Crystal record: SnTiSe4 (C2)

SnTiSe4 was built from HfTiSe4 (C2/m; itself made from HfSe2 by substitution) by rearranging the Ti and Hf atoms into a pattern of space group C2, then replacing Hf by Sn.

r2SCAN+D3(BJ): meta-GGA DFT, gave the structure
rVV10: plane-wave DFT, relaxed for itself

Computing times, on virtual CPUs of a shared AMD EPYC server
Method | k-points | One run
r2SCAN+D3(BJ) | 5×5×5 | 2.8 min on 8 CPUs
rVV10 | 5×5×5 | 4.7 min on 6 CPUs
r2SCAN | 5×5×5 | 4 min on 4 CPUs
HSE12s+SOC | 3×3×3 | 10 min on 16 CPUs
One run is the wall time to compute the 24-atom cell from scratch, at fixed geometry with those k-points, plus any analysis of its bands, orbitals and charges, which differs between methods.

The density of states is a broadened average over interpolated bands, and can be 20% or more from the value at the Fermi level itself.

data_SnTiSe4
_symmetry_space_group_name_H-M 'C2'
_symmetry_Int_Tables_number 5
_cell_length_a 12.867
_cell_length_b 7.433
_cell_length_c 13.787
_cell_angle_alpha 90
_cell_angle_beta 117.76
_cell_angle_gamma 90
loop_
_atom_site_label
_atom_site_fract_x
_atom_site_fract_y
_atom_site_fract_z
Ti1 0 0.6213 0
Ti2 0.2555 0.3609 0.002
Ti3 0 0.3798 0.5
Sn1 0.25 0.1273 0.4997
Se1 0.0959 0.3775 0.3716
Se2 0.3559 0.1177 0.3709
Se3 0.113 0.1286 0.8771
Se4 0.1479 0.8673 0.1215
Se5 0.1012 0.877 0.3689
Se6 0.1439 0.1377 0.6278
Se7 0.3947 0.1278 0.1208
Se8 0.1492 0.3899 0.1238
Sn2 0 0.1324 0
Sn3 0 0.8776 0.5

Property | r2SCAN+D3(BJ) | rVV10
Formation energy (eV/atom) | −0.813 | −0.638
Volume per atom (Å³) | 24.31 | 25.08
Density of states within 0.4 eV of E_F (states/eV per atom) | 0.23 | 0.40

It has no band gap in r2SCAN+D3(BJ), and the states at the Fermi level are mainly Se p.